Relaxed structures: Mn3Ge

Films of Mn3Ge with (10-11) faces were cut to different thicknesses. Each has the bulk's composition, and bare surfaces. The in-plane lattice was held at the bulk's, and all atoms relaxed.

The (10-11) surface of Mn3Ge (P63/mmc), 6.0 Å film, spin-polarized, relaxed in PBEsol (doubtful):
16
Lattice="6.5357 0 0 -1.9776 4.6839 0 0 0 18.4723" pbc="T T F"
Mn 1.897 2.168 6.574
Mn 0.899 4.532 6.574
Ge 3.186 4.105 7.468
Mn 4.127 1.743 7.598
Ge -0.093 2.72 7.917
Mn 0.922 0.389 7.958
Mn 3.169 0.03 9.01
Mn 2.232 2.25 9.01
Mn 5.509 1.018 9.462
Mn 4.572 3.238 9.462
Mn 0.284 2.879 10.514
Ge 1.298 0.548 10.555
Mn 3.614 1.526 10.874
Ge 2.578 3.848 11.004
Mn 5.844 1.1 11.898
Mn 4.864 3.421 11.898

The (10-11) surface of Mn3Ge (P63/mmc), 6.0 Å film, spin-polarized, relaxed in r2SCAN (doubtful):
16
Lattice="6.9971 -0.0057 0 -2.1213 5.0243 0 0 0 18.4723" pbc="T T F"
Mn 2.121 2.321 6.276
Mn 1.022 4.926 6.276
Mn 4.707 1.987 7.164
Ge 3.42 4.404 7.341
Mn 0.897 0.379 7.715
Ge 0.038 2.976 7.929
Mn 3.43 0 8.991
Mn 2.392 2.458 8.991
Mn 5.893 1.04 9.481
Mn 4.855 3.498 9.481
Ge 1.249 0.528 10.544
Mn 0.391 3.125 10.757
Ge 2.744 4.118 11.132
Mn 3.578 1.511 11.309
Mn 6.164 1.177 12.196
Mn 5.142 3.596 12.196

The (10-11) surface of Mn3Ge (P63/mmc), 9.0 Å film, spin-polarized, relaxed in PBEsol (doubtful):
24
Lattice="6.5357 0 0 -1.9776 4.6839 0 0 0 21.4755" pbc="T T F"
Mn 1.899 2.153 6.652
Mn 0.889 4.544 6.652
Ge 3.265 4.138 7.362
Mn 4.183 1.766 7.481
Mn 0.903 0.381 7.963
Ge -0.129 2.705 7.964
Mn 2.25 2.363 8.963
Mn 1.284 4.648 8.963
Mn 5.416 0.961 9.489
Mn 4.466 3.212 9.489
Ge 1.199 0.506 10.416
Mn 0.297 2.885 10.516
Mn 3.489 1.473 10.959
Ge 2.587 3.852 11.059
Mn 5.856 1.146 11.987
Mn 4.906 3.397 11.987
Mn 1.537 1.995 12.513
Mn 0.524 4.394 12.513
Ge 3.915 1.653 13.511
Mn 2.883 3.977 13.513
Mn -0.397 2.592 13.995
Ge 0.521 0.22 14.113
Mn 1.887 2.205 14.824
Mn 0.919 4.498 14.824

The (10-11) surface of Mn3Ge (P63/mmc), 9.0 Å film, spin-polarized, relaxed in r2SCAN (doubtful):
24
Lattice="6.9971 -0.0057 0 -2.1213 5.0243 0 0 0 21.4755" pbc="T T F"
Mn 2.136 2.326 6.174
Mn 1.036 4.933 6.174
Mn 4.7 1.984 7.091
Ge 3.419 4.403 7.218
Mn 0.889 0.375 7.606
Ge 0.043 2.978 7.782
Mn 2.394 2.471 8.871
Mn 1.319 5.016 8.871
Mn 5.913 1.002 9.381
Mn 4.842 3.539 9.381
Ge 1.339 0.565 10.468
Mn 0.288 3.082 10.461
Mn 3.762 1.588 11.014
Ge 2.711 4.104 11.008
Mn 6.204 1.125 12.094
Mn 5.133 3.662 12.094
Mn 1.656 2.198 12.604
Mn 0.609 4.678 12.604
Ge 4.007 1.692 13.693
Mn 3.16 4.294 13.869
Ge 0.631 0.266 14.258
Mn -0.65 2.685 14.384
Mn 1.913 2.344 15.302
Mn 0.892 4.761 15.302

The (10-11) surface of Mn3Ge (P63/mmc), 12.0 Å film, spin-polarized, relaxed in PBEsol (doubtful):
32
Lattice="6.5357 0 0 -1.9776 4.6839 0 0 0 24.4788" pbc="T T F"
Mn 1.91 2.158 6.633
Mn 0.901 4.547 6.633
Ge 3.263 4.137 7.381
Mn 4.176 1.763 7.527
Mn 0.912 0.385 7.973
Ge -0.123 2.707 7.965
Mn 2.231 2.319 8.979
Mn 1.24 4.665 8.979
Mn 5.459 0.958 9.496
Mn 4.494 3.245 9.496
Ge 1.22 0.515 10.485
Mn 0.246 2.863 10.512
Mn 3.528 1.49 10.936
Ge 2.569 3.844 11.019
Mn 5.81 1.133 11.992
Mn 4.864 3.374 11.992
Mn 1.503 2.073 12.487
Mn 0.556 4.315 12.487
Ge 3.798 1.604 13.46
Mn 2.838 3.958 13.543
Ge 0.589 0.249 13.994
Mn -0.416 2.584 13.966
Mn 1.873 2.203 14.983
Mn 0.907 4.49 14.983
Mn 5.126 0.782 15.5
Mn 4.136 3.128 15.5
Mn 0.896 0.378 16.506
Ge -0.046 2.74 16.514
Mn 2.191 3.685 16.952
Ge 3.103 1.31 17.097
Mn 5.465 0.9 17.846
Mn 4.457 3.289 17.846

The (10-11) surface of Mn3Ge (P63/mmc), 12.0 Å film, spin-polarized, relaxed in r2SCAN (doubtful):
32
Lattice="6.9971 -0.0057 0 -2.1213 5.0243 0 0 0 24.4788" pbc="T T F"
Mn 2.144 2.335 6.069
Mn 1.047 4.933 6.069
Mn 4.707 1.987 6.982
Ge 3.428 4.407 7.112
Mn 0.905 0.382 7.507
Ge 0.055 2.983 7.677
Mn 3.447 -0.002 8.771
Mn 2.403 2.471 8.771
Mn 5.924 1.013 9.269
Mn 4.857 3.539 9.269
Ge 1.35 0.57 10.342
Mn 0.298 3.086 10.369
Mn 3.763 1.589 10.927
Ge 2.719 4.108 10.883
Mn 6.22 1.12 11.968
Mn 5.141 3.676 11.968
Mn 1.671 2.16 12.51
Mn 0.592 4.715 12.51
Ge 4.092 1.728 13.596
Mn 3.049 4.247 13.552
Ge 0.585 0.247 14.136
Mn -0.483 2.756 14.11
Mn 1.954 2.297 15.21
Mn 0.887 4.823 15.21
Mn 5.486 0.813 15.708
Mn 4.409 3.365 15.708
Ge -0.241 2.858 16.802
Mn 1.031 0.435 16.972
Ge 3.383 1.428 17.367
Mn 2.104 3.848 17.496
Mn 5.764 0.903 18.41
Mn 4.667 3.501 18.41

The (10-11) surface of Mn3Ge (P63/mmc), 15.0 Å film, spin-polarized, relaxed in PBEsol (doubtful):
40
Lattice="6.5357 0 0 -1.9776 4.6839 0 0 0 27.4821" pbc="T T F"
Mn 1.918 2.162 6.643
Mn 0.909 4.55 6.643
Ge 3.272 4.141 7.377
Mn 4.19 1.769 7.512
Mn 0.915 0.386 7.972
Ge -0.118 2.71 7.968
Mn 2.242 2.321 8.975
Mn 1.249 4.672 8.975
Mn 5.46 0.959 9.499
Mn 4.495 3.244 9.499
Ge 1.224 0.517 10.481
Mn 0.252 2.866 10.509
Mn 3.527 1.489 10.953
Ge 2.562 3.841 11.023
Mn 5.803 1.13 11.974
Mn 4.856 3.371 11.974
Mn 1.504 2.065 12.488
Mn 0.551 4.321 12.488
Ge 3.818 1.612 13.495
Mn 2.805 3.944 13.54
Mn -0.394 2.593 13.942
Ge 0.571 0.241 13.988
Mn 1.86 2.216 14.994
Mn 0.908 4.472 14.994
Mn 5.122 0.724 15.508
Mn 4.091 3.166 15.508
Mn 0.862 0.364 16.529
Ge -0.151 2.696 16.459
Ge 3.165 1.336 17.001
Mn 2.159 3.671 16.973
Mn 5.465 0.894 17.984
Mn 4.452 3.293 17.984
Mn 1.162 1.865 18.507
Mn 0.169 4.216 18.507
Mn 3.474 1.467 19.51
Ge 2.529 3.827 19.514
Mn 0.199 0.084 19.97
Ge -0.861 2.396 20.105
Mn 1.502 1.987 20.839
Mn 0.494 4.375 20.839

The (10-11) surface of Mn3Ge (P63/mmc), 15.0 Å film, spin-polarized, relaxed in r2SCAN (doubtful):
40
Lattice="6.9971 -0.0057 0 -2.1213 5.0243 0 0 0 27.4821" pbc="T T F"
Mn 2.145 2.333 5.962
Mn 1.046 4.934 5.962
Mn 4.707 1.987 6.878
Ge 3.426 4.406 7.011
Mn 0.903 0.381 7.401
Ge 0.053 2.982 7.57
Mn 2.4 2.472 8.664
Mn 1.324 5.02 8.664
Mn 5.923 1.011 9.167
Mn 4.855 3.54 9.167
Ge 1.349 0.57 10.236
Mn 0.296 3.085 10.26
Mn 3.767 1.591 10.818
Ge 2.723 4.11 10.775
Mn 6.22 1.122 11.872
Mn 5.142 3.675 11.872
Mn 1.673 2.165 12.396
Mn 0.597 4.714 12.396
Ge 4.101 1.731 13.472
Mn 3.049 4.247 13.463
Ge 0.596 0.252 14.01
Mn -0.473 2.76 14.019
Mn 1.979 2.294 15.086
Mn 0.902 4.843 15.086
Mn 5.474 0.855 15.61
Mn 4.431 3.327 15.61
Mn 0.93 0.393 16.664
Ge -0.147 2.898 16.707
Ge 3.348 1.413 17.246
Mn 2.279 3.922 17.222
Mn 5.771 0.967 18.315
Mn 4.718 3.462 18.315
Mn 1.252 1.987 18.818
Mn 0.176 4.536 18.818
Ge 2.523 4.025 19.912
Mn 3.794 1.602 20.081
Ge -0.85 2.601 20.471
Mn 4.866 5.015 20.604
Mn 1.529 2.073 21.52
Mn 0.431 4.675 21.52
